Relaxed structures: Ti2Nb2C3

Superlattices of Ti2Nb2C3 and Ti2Ta2C3 were built with (100) interfaces. Each has n planes of Nb and then n of Ta, and n was varied. Indices refer to the conventional cell of the ordered crystal (C2/m). Each stands free: its atoms and lattice relaxed, so the two kinds of layer share one in-plane lattice. The two pure crystals are given unstrained, in the same structure.

Ti2TaNbC3 (Cm), 1 + 1 superlattice, relaxed in PBEsol (VASP):
{"group": "Cm", "cell": {"a": 10.106, "b": 3.093, "c": 5.332, "beta": 99.48}, "sites": [["C", "2a", 0.2503, 0, 0.7533], ["C", "2a", 0.2504, 0.5, 0.2476], ["C", "2a", 0.4997, 0.5, 0.9985], ["Nb", "2a", 0.1303, 0, 0.3664], ["Ta", "2a", 0.3692, 0.5, 0.6329], ["Ti", "2a", 0.1263, 0.5, 0.8889], ["Ti", "2a", 0.3738, 0, 0.1125]]}

Ti2TaNbC3 (P21/m), 2 + 2 superlattice, relaxed in PBEsol (VASP):
{"group": "P2_1/m", "cell": {"a": 5.333, "b": 3.092, "c": 10.11, "beta": 99.54}, "sites": [["C", "2e", 0.001, 0.75, 0.7503], ["C", "2e", 0.2463, 0.75, 0.5001], ["C", "2e", 0.2476, 0.25, 0], ["Nb", "2e", 0.3664, 0.25, 0.3809], ["Ta", "2e", 0.3667, 0.75, 0.8803], ["Ti", "2e", 0.112, 0.25, 0.6238], ["Ti", "2e", 0.1121, 0.75, 0.1237]]}

Ti2Ta2C3 (C2/m), relaxed in r2SCAN (VASP):
{"group": "C2/m", "cell": {"a": 10.187, "b": 3.116, "c": 5.358, "beta": 99.87}, "sites": [["C", "2a", 0, 0, 0], ["C", "4i", 0.2491, 0.5, 0.2481], ["Ta", "4i", 0.1302, 0, 0.366], ["Ti", "4i", 0.1261, 0.5, 0.8864]]}

Ti2Ta2C3 (C2/m), relaxed in PBEsol (VASP):
{"group": "C2/m", "cell": {"a": 10.101, "b": 3.093, "c": 5.323, "beta": 99.57}, "sites": [["C", "2a", 0, 0, 0], ["C", "4i", 0.2497, 0.5, 0.2475], ["Ta", "4i", 0.13, 0, 0.3668], ["Ti", "4i", 0.1262, 0.5, 0.8872]]}
